Relaxed structures: Ba2LaNbO6

In Ba2LaNbO6, a fraction x of the Ba atoms was replaced by Ca. Every composition used one cell of 10 atoms with 2 of these sites, and the atoms and the lattice relaxed.

Ba2LaNbO6 (C2/m), relaxed in WC (Quantum ESPRESSO):
{"group": "C2/m", "cell": {"a": 10.469, "b": 6.057, "c": 6.15, "beta": 125.07}, "sites": [["Ba", "4i", 0.2475, 0, 0.7395], ["La", "2a", 0, 0, 0], ["Nb", "2d", 0, 0.5, 0.5], ["O", "4i", 0.2267, 0.5, 0.8019], ["O", "8j", 0.0421, 0.2677, 0.3168]]}

BaCaLaNbO6 (Cm), unstable to distortion according to a learned potential, relaxed in WC (Quantum ESPRESSO):
{"group": "Cm", "cell": {"a": 10.131, "b": 6.004, "c": 5.965, "beta": 124.28}, "sites": [["Ba", "2a", 0.2439, 0, 0.7355], ["Ca", "2a", 0.2501, 0.5, 0.2863], ["La", "2a", 0.4938, 0.5, 0.9993], ["Nb", "2a", 0.499, 0, 0.4989], ["O", "2a", 0.2197, 0.5, 0.8567], ["O", "2a", 0.274, 0, 0.1927], ["O", "4b", 0.0667, 0.2836, 0.3211], ["O", "4b", 0.4431, 0.2543, 0.6442]]}

BaCaLaNbO6 (Cm), unstable to distortion according to a learned potential, relaxed in r2SCAN+D3(BJ)-ATM (our DFT code):
{"group": "Cm", "cell": {"a": 10.16, "b": 6.014, "c": 5.978, "beta": 124.31}, "sites": [["Ba", "2a", 0.2441, 0, 0.7365], ["Ca", "2a", 0.2502, 0.5, 0.2857], ["La", "2a", 0.4939, 0.5, 0.9996], ["Nb", "2a", 0.4987, 0, 0.4986], ["O", "2a", 0.2194, 0.5, 0.8559], ["O", "2a", 0.2747, 0, 0.1929], ["O", "4b", 0.0662, 0.2839, 0.3214], ["O", "4b", 0.4433, 0.2533, 0.644]]}

Ca2LaNbO6 (C2/m), relaxed in WC (Quantum ESPRESSO):
{"group": "C2/m", "cell": {"a": 9.897, "b": 5.873, "c": 5.779, "beta": 122.83}, "sites": [["Ca", "4i", 0.2471, 0, 0.7091], ["La", "2a", 0, 0, 0], ["Nb", "2d", 0, 0.5, 0.5], ["O", "4i", 0.2171, 0.5, 0.8583], ["O", "8j", 0.0806, 0.2639, 0.3561]]}

Ca2LaNbO6 (C2/m), relaxed in r2SCAN+D3(BJ)-ATM (our DFT code):
{"group": "C2/m", "cell": {"a": 9.92, "b": 5.873, "c": 5.789, "beta": 122.76}, "sites": [["Ca", "4i", 0.2466, 0, 0.7096], ["La", "2a", 0, 0, 0], ["Nb", "2d", 0, 0.5, 0.5], ["O", "4i", 0.2162, 0.5, 0.857], ["O", "8j", 0.0802, 0.2642, 0.3564]]}
